Relaxed structures: LiMnBO3

One point defect at a time was put into LiMnBO3: O vacancy (site 1 of 3); O vacancy (site 3 of 3); F interstitial. The perfect cell has 36 atoms. Its lattice was held, and the atoms relaxed.

LiMnBO3 (P-6), spin-polarized, not the ground state, relaxed in HSE06:
{"group": "P-6", "cell": {"a": 8.157, "c": 3.154}, "sites": [["B", "1a", 0, 0, 0], ["B", "1c", "1/3", "2/3", 0], ["B", "1f", "2/3", "1/3", 0.5], ["Li", "3j", 0.3674, 0.0495, 0], ["Mn", "3k", 0.0376, 0.6939, 0.5], ["O", "3j", 0.0888, 0.8945, 0], ["O", "3j", 0.1391, 0.5851, 0], ["O", "3k", 0.4724, 0.218, 0.5]]}

LiMnBO3 (P-6), spin-polarized, not the ground state, relaxed in PBEsol:
{"group": "P-6", "cell": {"a": 8.146, "c": 3.112}, "sites": [["B", "1a", 0, 0, 0], ["B", "1c", "1/3", "2/3", 0], ["B", "1f", "2/3", "1/3", 0.5], ["Li", "3j", 0.3663, 0.0486, 0], ["Mn", "3k", 0.0369, 0.6932, 0.5], ["O", "3j", 0.0887, 0.893, 0], ["O", "3j", 0.1376, 0.5858, 0], ["O", "3k", 0.4709, 0.2197, 0.5]]}

LiMnBO3 (P-6), spin-polarized, not the ground state, relaxed in r2SCAN+rVV10:
{"group": "P-6", "cell": {"a": 8.129, "c": 3.118}, "sites": [["B", "1a", 0, 0, 0], ["B", "1c", "1/3", "2/3", 0], ["B", "1f", "2/3", "1/3", 0.5], ["Li", "3j", 0.3662, 0.0495, 0], ["Mn", "3k", 0.0379, 0.6931, 0.5], ["O", "3j", 0.0892, 0.8939, 0], ["O", "3j", 0.1378, 0.5828, 0], ["O", "3k", 0.4713, 0.2173, 0.5]]}

A neutral O vacancy (site 1 of 3) in LiMnBO3 (P-6), 36-atom cell, spin-polarized, not the ground state, relaxed in HSE06:
35
Lattice="0 0 6.308 8.1575 0 0 -4.0787 7.0646 0" pbc="T T T"
Li 2.804 0.419 0
O 0.303 1.154 0
Li 6.454 2.248 0
O 1.062 3.873 0
O -1.306 4.175 0
Li 2.964 4.426 0
B -0.036 4.713 0
O 0.13 6.083 0
O 2.921 6.376 0
B -3.945 6.85 0
Mn -2.608 5.022 1.528
O 2.977 1.546 1.584
O 5.353 1.795 1.565
Mn 1.086 2.398 1.587
B 4.094 2.358 1.579
O 3.935 3.728 1.586
Mn 1.456 6.793 1.574
B 8.135 0.031 3.154
Li 2.828 0.356 3.154
O 0.009 1.403 3.154
Li 6.427 2.321 3.154
O 1.078 3.909 3.154
O -1.308 4.205 3.154
Li 2.954 4.452 3.154
B -0.037 4.731 3.154
O 0.143 6.101 3.154
O -2.923 6.385 3.154
O 2.859 6.425 3.154
O 2.977 1.546 4.724
O 5.353 1.795 4.743
Mn 1.086 2.398 4.721
B 4.094 2.358 4.728
O 3.935 3.728 4.722
Mn 1.456 6.793 4.734
Mn -2.608 5.022 4.78

A neutral O vacancy (site 1 of 3) in LiMnBO3 (P-6), 36-atom cell, spin-polarized, not the ground state, relaxed in PBEsol:
35
Lattice="0 0 6.2246 8.1459 0 0 -4.0729 7.0545 0" pbc="T T T"
Li 2.749 0.408 0
O 0.405 1.105 0
Li 6.463 2.243 0
O 1.05 3.841 0
O -1.327 4.184 0
Li 2.949 4.421 0
B -0.041 4.707 0
O 0.148 6.084 0
O 2.918 6.371 0
B -3.906 6.79 0
O 5.35 1.773 1.542
Mn -2.625 5.03 1.499
O 2.958 1.56 1.568
Mn 1.089 2.39 1.57
B 4.092 2.357 1.559
O 3.953 3.737 1.566
Mn 1.451 6.791 1.55
B 8.115 0.034 3.112
Li 2.82 0.352 3.112
O 0.007 1.414 3.112
Li 6.421 2.33 3.112
O 1.068 3.888 3.112
O -1.333 4.218 3.112
Li 2.94 4.452 3.112
B -0.047 4.729 3.112
O 0.155 6.106 3.112
O -2.92 6.369 3.112
O 2.837 6.418 3.112
O 2.958 1.56 4.657
O 5.35 1.773 4.682
Mn 1.089 2.39 4.655
B 4.092 2.357 4.665
O 3.953 3.737 4.658
Mn -2.625 5.03 4.726
Mn 1.451 6.791 4.674

A neutral O vacancy (site 1 of 3) in LiMnBO3 (P-6), 36-atom cell, spin-polarized, not the ground state, relaxed in r2SCAN:
35
Lattice="0 0 6.2695 8.1516 0 0 -4.0758 7.0595 0" pbc="T T T"
Li 2.768 0.415 0
O 0.343 1.138 0
Li 6.467 2.232 0
O 1.067 3.871 0
O -1.308 4.164 0
Li 2.963 4.425 0
B -0.037 4.709 0
O 0.124 6.084 0
O 2.917 6.375 0
B -3.927 6.825 0
Mn -2.609 5.025 1.514
O 2.97 1.549 1.577
O 5.354 1.788 1.555
Mn 1.086 2.402 1.579
B 4.093 2.357 1.57
O 3.939 3.731 1.577
Mn 1.449 6.786 1.563
B 8.125 0.032 3.135
Li 2.82 0.36 3.135
O 0.008 1.407 3.135
Li 6.422 2.319 3.135
O 1.078 3.909 3.135
O -1.316 4.201 3.135
Li 2.953 4.453 3.135
B -0.043 4.73 3.135
O 0.137 6.104 3.135
O -2.922 6.378 3.135
O 2.85 6.421 3.135
O 2.97 1.549 4.693
O 5.354 1.788 4.715
Mn 1.086 2.402 4.691
B 4.093 2.357 4.7
O 3.939 3.731 4.692
Mn 1.449 6.786 4.707
Mn -2.609 5.025 4.756

A neutral O vacancy (site 1 of 3) in LiMnBO3 (P-6), 36-atom cell, spin-polarized, not the ground state, relaxed in r2SCAN+rVV10:
35
Lattice="0 0 6.2366 8.1291 0 0 -4.0646 7.04 0" pbc="T T T"
Li 2.751 0.408 0
O 0.334 1.139 0
Li 6.465 2.214 0
O 1.072 3.865 0
O -1.304 4.142 0
Li 2.955 4.413 0
B -0.038 4.696 0
O 0.115 6.071 0
O 2.908 6.352 0
B -3.915 6.805 0
O 5.345 1.783 1.546
Mn -2.6 5.012 1.505
O 2.962 1.54 1.567
Mn 1.084 2.399 1.571
B 4.084 2.35 1.56
O 3.926 3.724 1.569
Mn 1.443 6.766 1.554
B 8.102 0.034 3.118
Li 2.811 0.362 3.118
O 0.001 1.408 3.118
Li 6.403 2.312 3.118
O 1.08 3.903 3.118
O -1.316 4.186 3.118
Li 2.946 4.442 3.118
B -0.045 4.719 3.118
O 0.13 6.093 3.118
O -2.908 6.365 3.118
O 2.842 6.397 3.118
O 2.962 1.54 4.669
O 5.345 1.783 4.691
Mn 1.084 2.399 4.666
B 4.084 2.35 4.676
O 3.926 3.724 4.667
Mn -2.6 5.012 4.732
Mn 1.443 6.766 4.683

A neutral O vacancy (site 3 of 3) in LiMnBO3 (P-6), 36-atom cell, spin-polarized, not the ground state, relaxed in HSE06:
35
Lattice="0 0 6.308 8.1575 0 0 -4.0787 7.0646 0" pbc="T T T"
B 0.018 0.021 0.012
O 0.111 1.388 0.035
Li 6.452 2.24 0.026
O 1.135 3.915 0.006
O -1.251 4.122 0.006
B 0.003 4.695 0.008
O 2.861 6.474 0.004
O 5.118 1.755 1.577
Mn 1.38 2.381 1.577
B 3.889 2.381 1.577
O 3.885 3.761 1.577
Mn -2.529 4.894 1.577
Mn 1.412 6.793 1.577
B 0.018 0.021 3.142
O 0.111 1.388 3.119
Li 6.452 2.24 3.128
O 1.135 3.915 3.148
O -1.251 4.122 3.148
B 0.003 4.695 3.146
O 2.861 6.474 3.15
Li 2.805 0.317 3.236
Li 2.979 4.492 3.169
O 0.123 6.074 3.156
O -2.917 6.317 3.158
O 2.976 1.531 4.731
O 5.354 1.803 4.731
Mn 1.096 2.437 4.731
B 4.089 2.355 4.731
O 3.928 3.726 4.731
Mn -2.52 4.88 4.731
Mn 1.439 6.805 4.731
Li 2.805 0.317 6.226
Li 2.979 4.492 6.293
O 0.123 6.074 6.306
O -2.917 6.317 6.304

A neutral O vacancy (site 3 of 3) in LiMnBO3 (P-6), 36-atom cell, spin-polarized, not the ground state, relaxed in PBEsol:
35
Lattice="0 0 6.2246 8.1459 0 0 -4.0729 7.0545 0" pbc="T T T"
B 0.02 0.024 0.016
O 0.126 1.399 0.045
Li 6.448 2.228 0.032
O 1.139 3.89 0.01
O -1.263 4.117 0.012
B 0.005 4.683 0.01
O 2.845 6.475 0.006
O 5.071 1.723 1.556
Mn 1.41 2.377 1.556
B 3.849 2.381 1.556
O 3.888 3.767 1.556
Mn -2.535 4.878 1.556
Mn 1.4 6.79 1.556
B 0.02 0.024 3.096
O 0.126 1.399 3.067
Li 6.448 2.228 3.08
O 1.139 3.89 3.102
O -1.263 4.117 3.101
Li 2.971 4.501 3.131
B 0.005 4.683 3.102
O 0.136 6.07 3.116
O -2.908 6.295 3.115
O 2.845 6.475 3.106
Li 2.799 0.318 3.177
O 2.957 1.544 4.668
O 5.349 1.78 4.668
Mn 1.102 2.43 4.668
B 4.086 2.355 4.668
O 3.948 3.734 4.668
Mn -2.512 4.871 4.668
Mn 1.432 6.802 4.668
Li 2.799 0.318 6.16
Li 2.971 4.501 6.205
O 0.136 6.07 6.221
O -2.908 6.295 6.222

A neutral O vacancy (site 3 of 3) in LiMnBO3 (P-6), 36-atom cell, spin-polarized, not the ground state, relaxed in r2SCAN:
35
Lattice="0 0 6.2695 8.1516 0 0 -4.0758 7.0595 0" pbc="T T T"
B 0.019 0.022 0.013
O 0.118 1.393 0.04
Li 6.449 2.227 0.033
O 1.143 3.912 0.01
O -1.251 4.109 0.009
B 0.004 4.688 0.011
O 2.853 6.475 0.003
O 5.102 1.744 1.567
Mn 1.4 2.38 1.567
B 3.872 2.381 1.567
O 3.883 3.766 1.567
Mn -2.526 4.886 1.567
Mn 1.407 6.784 1.567
B 0.019 0.022 3.122
O 0.118 1.393 3.094
Li 6.449 2.227 3.102
O 1.143 3.912 3.125
O -1.251 4.109 3.125
B 0.004 4.688 3.124
O 0.117 6.072 3.136
O -2.914 6.306 3.139
O 2.853 6.475 3.131
Li 2.797 0.321 3.207
Li 2.98 4.5 3.152
O 2.969 1.534 4.702
O 5.353 1.798 4.702
Mn 1.093 2.441 4.702
B 4.086 2.356 4.702
O 3.93 3.73 4.702
Mn -2.51 4.873 4.702
Mn 1.429 6.799 4.702
Li 2.797 0.321 6.197
Li 2.98 4.5 6.252
O 0.117 6.072 6.269
O -2.914 6.306 6.265

A neutral O vacancy (site 3 of 3) in LiMnBO3 (P-6), 36-atom cell, spin-polarized, not the ground state, relaxed in r2SCAN+rVV10:
35
Lattice="0 0 6.2366 8.1291 0 0 -4.0646 7.04 0" pbc="T T T"
B 0.019 0.022 0.013
O 0.113 1.393 0.043
Li 6.43 2.217 0.036
O 1.146 3.904 0.012
O -1.248 4.09 0.01
B 0.003 4.674 0.012
O 0.11 6.058 0
O 2.845 6.451 0.002
O 5.096 1.74 1.559
Mn 1.397 2.373 1.559
B 3.861 2.369 1.559
O 3.867 3.754 1.559
Mn -2.52 4.868 1.559
Mn 1.404 6.761 1.559
B 0.019 0.022 3.105
O 0.113 1.393 3.075
Li 6.43 2.217 3.082
O 1.146 3.904 3.106
O -1.248 4.09 3.108
Li 2.974 4.489 3.137
B 0.003 4.674 3.106
O 0.11 6.058 3.119
O -2.9 6.291 3.121
O 2.845 6.451 3.116
Li 2.789 0.326 3.182
O 2.959 1.528 4.677
O 5.342 1.795 4.677
Mn 1.087 2.435 4.677
B 4.075 2.351 4.677
O 3.918 3.725 4.677
Mn -2.499 4.861 4.677
Mn 1.421 6.78 4.677
Li 2.789 0.326 6.173
Li 2.974 4.489 6.218
O -2.9 6.291 6.234

A neutral F interstitial in LiMnBO3 (P-6), 36-atom cell, spin-polarized, not the ground state, relaxed in HSE06:
37
Lattice="0 0 6.308 8.1575 0 0 -4.0787 7.0646 0" pbc="T T T"
Li 2.833 0.366 0.041
O 0.173 1.415 0.004
Li 6.365 2.26 0.096
Li 3.026 4.468 0.068
O 0.171 6.005 0.066
O 4.35 3.497 1.077
B 4.279 2.212 1.485
Mn -2.484 4.929 1.526
O 3.064 1.549 1.637
O 5.467 1.543 1.691
Mn 1.331 2.623 1.701
F 2.24 4.644 1.745
Mn 1.529 6.594 1.668
O -1.312 4.093 3.093
O -2.896 6.332 3.12
Li 2.829 0.377 3.203
Li 6.435 2.168 3.212
B 0.079 0.054 3.282
O 0.241 1.443 3.332
B -0.096 4.674 3.332
O 0.105 6.022 3.312
Li 2.782 4.664 3.426
O 2.907 6.611 3.396
O 0.987 3.838 3.603
O 3.879 3.774 4.592
B 3.99 2.414 4.74
Mn -2.577 4.879 4.703
O 2.858 1.618 4.804
O 5.247 1.835 4.802
Mn 1.399 6.869 4.841
Mn 0.906 2.441 4.854
O 1.089 3.791 6.148
O -1.249 4.103 6.184
B -0.009 4.659 6.237
B 0.072 0.024 6.285
O -2.855 6.347 6.268
O 2.928 6.507 6.277

A neutral F interstitial in LiMnBO3 (P-6), 36-atom cell, spin-polarized, not the ground state, relaxed in PBEsol:
37
Lattice="0 0 6.2246 8.1459 0 0 -4.0729 7.0545 0" pbc="T T T"
O 0.175 1.421 0.049
Li 3.035 4.465 0.041
Li 2.812 0.354 0.056
Li 6.389 2.248 0.102
O 0.179 6.026 0.078
O 4.368 3.484 1.071
B 4.258 2.192 1.473
Mn -2.495 4.908 1.513
O 3.023 1.561 1.624
Mn 1.536 6.579 1.644
O 5.436 1.487 1.675
Mn 1.308 2.624 1.664
F 2.285 4.698 1.71
O -1.327 4.092 3.053
O -2.907 6.289 3.089
B 0.069 0.051 3.222
Li 2.803 0.366 3.161
O 0.25 1.438 3.226
Li 6.455 2.153 3.174
B -0.093 4.669 3.269
O 0.117 6.03 3.252
Li 2.773 4.668 3.405
O 2.87 6.624 3.352
O 0.996 3.826 3.502
O 3.897 3.772 4.538
Mn -2.565 4.865 4.645
O 2.864 1.606 4.747
O 5.262 1.82 4.744
B 4.001 2.403 4.683
Mn 0.934 2.419 4.777
Mn 1.377 6.869 4.774
O 1.096 3.8 6.084
O -1.259 4.116 6.12
B 0.058 0.03 6.213
B -0.004 4.667 6.167
O -2.869 6.316 6.195
O 2.892 6.515 6.173

A neutral F interstitial in LiMnBO3 (P-6), 36-atom cell, spin-polarized, not the ground state, relaxed in r2SCAN+rVV10:
37
Lattice="0 0 6.2366 8.1291 0 0 -4.0646 7.04 0" pbc="T T T"
O 0.167 1.419 0.041
Li 3.022 4.455 0.044
Li 2.813 0.362 0.058
Li 6.36 2.245 0.107
O 0.158 6.001 0.086
O 4.352 3.469 1.016
B 4.265 2.196 1.466
Mn -2.488 4.902 1.499
O 3.043 1.546 1.63
O 5.449 1.522 1.69
Mn 1.32 2.626 1.684
F 2.281 4.642 1.729
Mn 1.523 6.565 1.658
O -1.314 4.062 3.041
O -2.892 6.296 3.072
B 0.073 0.053 3.236
Li 2.802 0.375 3.169
Li 6.435 2.145 3.187
O 0.245 1.441 3.266
B -0.102 4.658 3.281
O 0.09 6.012 3.269
Li 2.759 4.668 3.411
O 2.881 6.6 3.372
O 0.992 3.835 3.546
O 3.866 3.762 4.519
Mn -2.563 4.853 4.639
B 3.983 2.402 4.685
O 2.853 1.6 4.76
O 5.245 1.83 4.754
Mn 0.913 2.43 4.801
Mn 1.372 6.85 4.794
O 1.105 3.797 6.093
O -1.242 4.082 6.105
B 0.063 0.026 6.222
B -0.007 4.65 6.176
O -2.85 6.32 6.185
O 2.903 6.485 6.204
